Relaxed structures: Nb7Ru6B8

In Nb7Ru6B8, one B atom in 16 (6-fold site) was replaced by Al, P or Ga. All runs used one cell of 42 atoms, in which the atoms and the lattice relaxed.

Nb7Ru6B8 (P6/m), relaxed in r2SCAN:
{"group": "P6/m", "cell": {"a": 9.546, "c": 3.112}, "sites": [["B", "2c", "1/3", "2/3", 0], ["B", "6k", 0.0654, 0.2187, 0.5], ["Nb", "1a", 0, 0, 0], ["Nb", "6j", 0.0862, 0.7234, 0], ["Ru", "6k", 0.1544, 0.5141, 0.5]]}

Nb7Ru6B8 (P6/m), relaxed in PBEsol:
{"group": "P6/m", "cell": {"a": 9.493, "c": 3.098}, "sites": [["B", "2c", "1/3", "2/3", 0], ["B", "6k", 0.0654, 0.2191, 0.5], ["Nb", "1a", 0, 0, 0], ["Nb", "6j", 0.0864, 0.7234, 0], ["Ru", "6k", 0.154, 0.514, 0.5]]}

Nb7Ru6B8 (P6/m), relaxed in HSE06:
{"group": "P6/m", "cell": {"a": 9.505, "c": 3.091}, "sites": [["B", "2c", "1/3", "2/3", 0], ["B", "6k", 0.0658, 0.2195, 0.5], ["Nb", "1a", 0, 0, 0], ["Nb", "6j", 0.0858, 0.7228, 0], ["Ru", "6k", 0.1548, 0.514, 0.5]]}

Al substituting for B (6-fold site) in Nb7Ru6B8 (P6/m), 1 in 16, relaxed in r2SCAN:
{"group": "P-6", "cell": {"a": 9.567, "c": 6.316}, "sites": [["Al", "1c", "1/3", "2/3", 0], ["B", "1d", "1/3", "2/3", 0.5], ["B", "1e", "2/3", "1/3", 0], ["B", "1f", "2/3", "1/3", 0.5], ["B", "6l", 0.0651, 0.8462, 0.2499], ["B", "6l", 0.2178, 0.0656, 0.2493], ["Nb", "1a", 0, 0, 0], ["Nb", "1b", 0, 0, 0.5], ["Nb", "3j", 0.0824, 0.3576, 0], ["Nb", "3j", 0.3631, 0.2776, 0], ["Nb", "3k", 0.0839, 0.3607, 0.5], ["Nb", "3k", 0.3628, 0.2735, 0.5], ["Ru", "6l", 0.146, 0.639, 0.2699], ["Ru", "6l", 0.5137, 0.1563, 0.2487]]}

Al substituting for B (6-fold site) in Nb7Ru6B8 (P6/m), 1 in 16, relaxed in PBEsol:
{"group": "P-6", "cell": {"a": 9.499, "c": 6.312}, "sites": [["Al", "1a", 0, 0, 0], ["B", "1b", 0, 0, 0.5], ["B", "1c", "1/3", "2/3", 0], ["B", "1d", "1/3", "2/3", 0.5], ["B", "6l", 0.447, 0.2681, 0.25], ["B", "6l", 0.514, 0.1148, 0.249], ["Nb", "1e", "2/3", "1/3", 0], ["Nb", "1f", "2/3", "1/3", 0.5], ["Nb", "3j", 0.0302, 0.6118, 0], ["Nb", "3j", 0.3083, 0.0578, 0], ["Nb", "3k", 0.0302, 0.6068, 0.5], ["Nb", "3k", 0.306, 0.0561, 0.5], ["Ru", "6l", 0.0276, 0.84, 0.2714], ["Ru", "6l", 0.1804, 0.4896, 0.2478]]}

Al substituting for B (6-fold site) in Nb7Ru6B8 (P6/m), 1 in 16, relaxed in HSE06:
{"group": "P-6", "cell": {"a": 9.541, "c": 6.252}, "sites": [["Al", "1c", "1/3", "2/3", 0], ["B", "1d", "1/3", "2/3", 0.5], ["B", "1e", "2/3", "1/3", 0], ["B", "1f", "2/3", "1/3", 0.5], ["B", "6l", 0.0654, 0.846, 0.2501], ["B", "6l", 0.2182, 0.0659, 0.2497], ["Nb", "1a", 0, 0, 0], ["Nb", "1b", 0, 0, 0.5], ["Nb", "3j", 0.0817, 0.3571, 0], ["Nb", "3j", 0.363, 0.2772, 0], ["Nb", "3k", 0.0842, 0.3614, 0.5], ["Nb", "3k", 0.3626, 0.2742, 0.5], ["Ru", "6l", 0.1462, 0.639, 0.2679], ["Ru", "6l", 0.5136, 0.1563, 0.2494]]}

P substituting for B (6-fold site) in Nb7Ru6B8 (P6/m), 1 in 16, relaxed in r2SCAN:
{"group": "P-6", "cell": {"a": 9.519, "c": 6.351}, "sites": [["B", "1b", 0, 0, 0.5], ["B", "1c", "1/3", "2/3", 0], ["B", "1d", "1/3", "2/3", 0.5], ["B", "6l", 0.4467, 0.1789, 0.2496], ["B", "6l", 0.514, 0.3991, 0.2488], ["Nb", "1e", "2/3", "1/3", 0], ["Nb", "1f", "2/3", "1/3", 0.5], ["Nb", "3j", 0.0297, 0.4191, 0], ["Nb", "3j", 0.3075, 0.2499, 0], ["Nb", "3k", 0.0299, 0.4226, 0.5], ["Nb", "3k", 0.307, 0.2505, 0.5], ["P", "1a", 0, 0, 0], ["Ru", "6l", 0.026, 0.1811, 0.2681], ["Ru", "6l", 0.1807, 0.6918, 0.2469]]}

P substituting for B (6-fold site) in Nb7Ru6B8 (P6/m), 1 in 16, relaxed in PBEsol:
{"group": "P-6", "cell": {"a": 9.466, "c": 6.325}, "sites": [["B", "1b", 0, 0, 0.5], ["B", "1c", "1/3", "2/3", 0], ["B", "1d", "1/3", "2/3", 0.5], ["B", "6l", 0.4462, 0.2678, 0.2497], ["B", "6l", 0.5136, 0.1145, 0.2487], ["Nb", "1e", "2/3", "1/3", 0], ["Nb", "1f", "2/3", "1/3", 0.5], ["Nb", "3j", 0.03, 0.6108, 0], ["Nb", "3j", 0.3067, 0.0573, 0], ["Nb", "3k", 0.0302, 0.6073, 0.5], ["Nb", "3k", 0.307, 0.0564, 0.5], ["P", "1a", 0, 0, 0], ["Ru", "6l", 0.0266, 0.8446, 0.2682], ["Ru", "6l", 0.1807, 0.4886, 0.2468]]}

P substituting for B (6-fold site) in Nb7Ru6B8 (P6/m), 1 in 16, relaxed in HSE06:
{"group": "P-6", "cell": {"a": 9.51, "c": 6.265}, "sites": [["B", "1b", 0, 0, 0.5], ["B", "1c", "1/3", "2/3", 0], ["B", "1d", "1/3", "2/3", 0.5], ["B", "6l", 0.4465, 0.1787, 0.2494], ["B", "6l", 0.514, 0.3989, 0.249], ["Nb", "1e", "2/3", "1/3", 0], ["Nb", "1f", "2/3", "1/3", 0.5], ["Nb", "3j", 0.0296, 0.4198, 0], ["Nb", "3j", 0.3084, 0.2509, 0], ["Nb", "3k", 0.029, 0.4219, 0.5], ["Nb", "3k", 0.3067, 0.2499, 0.5], ["P", "1a", 0, 0, 0], ["Ru", "6l", 0.0261, 0.1808, 0.2669], ["Ru", "6l", 0.181, 0.6926, 0.2486]]}

Ga substituting for B (6-fold site) in Nb7Ru6B8 (P6/m), 1 in 16, relaxed in r2SCAN:
{"group": "P-6", "cell": {"a": 9.519, "c": 6.396}, "sites": [["B", "1d", "1/3", "2/3", 0.5], ["B", "1e", "2/3", "1/3", 0], ["B", "1f", "2/3", "1/3", 0.5], ["B", "6l", 0.0656, 0.8457, 0.2501], ["B", "6l", 0.2187, 0.066, 0.2484], ["Ga", "1c", "1/3", "2/3", 0], ["Nb", "1a", 0, 0, 0], ["Nb", "1b", 0, 0, 0.5], ["Nb", "3j", 0.0831, 0.3589, 0], ["Nb", "3j", 0.3635, 0.2798, 0], ["Nb", "3k", 0.0824, 0.3605, 0.5], ["Nb", "3k", 0.3641, 0.2738, 0.5], ["Ru", "6l", 0.1471, 0.6407, 0.2757], ["Ru", "6l", 0.5133, 0.1572, 0.2454]]}

Ga substituting for B (6-fold site) in Nb7Ru6B8 (P6/m), 1 in 16, relaxed in PBEsol:
{"group": "P-6", "cell": {"a": 9.47, "c": 6.362}, "sites": [["B", "1d", "1/3", "2/3", 0.5], ["B", "1e", "2/3", "1/3", 0], ["B", "1f", "2/3", "1/3", 0.5], ["B", "6l", 0.0655, 0.2203, 0.2501], ["B", "6l", 0.2191, 0.1531, 0.2483], ["Ga", "1c", "1/3", "2/3", 0], ["Nb", "1a", 0, 0, 0], ["Nb", "1b", 0, 0, 0.5], ["Nb", "3j", 0.0836, 0.7242, 0], ["Nb", "3j", 0.3637, 0.084, 0], ["Nb", "3k", 0.0823, 0.722, 0.5], ["Nb", "3k", 0.3642, 0.0909, 0.5], ["Ru", "6l", 0.1463, 0.5062, 0.2759], ["Ru", "6l", 0.5135, 0.3567, 0.2455]]}

Ga substituting for B (6-fold site) in Nb7Ru6B8 (P6/m), 1 in 16, relaxed in HSE06:
{"group": "P-6", "cell": {"a": 9.532, "c": 6.277}, "sites": [["B", "1b", 0, 0, 0.5], ["B", "1c", "1/3", "2/3", 0], ["B", "1d", "1/3", "2/3", 0.5], ["B", "6l", 0.447, 0.268, 0.25], ["B", "6l", 0.5141, 0.1151, 0.2491], ["Ga", "1a", 0, 0, 0], ["Nb", "1e", "2/3", "1/3", 0], ["Nb", "1f", "2/3", "1/3", 0.5], ["Nb", "3j", 0.0297, 0.6105, 0], ["Nb", "3j", 0.3092, 0.0582, 0], ["Nb", "3k", 0.0292, 0.6068, 0.5], ["Nb", "3k", 0.3057, 0.0561, 0.5], ["Ru", "6l", 0.0274, 0.8397, 0.2721], ["Ru", "6l", 0.1803, 0.4897, 0.2487]]}
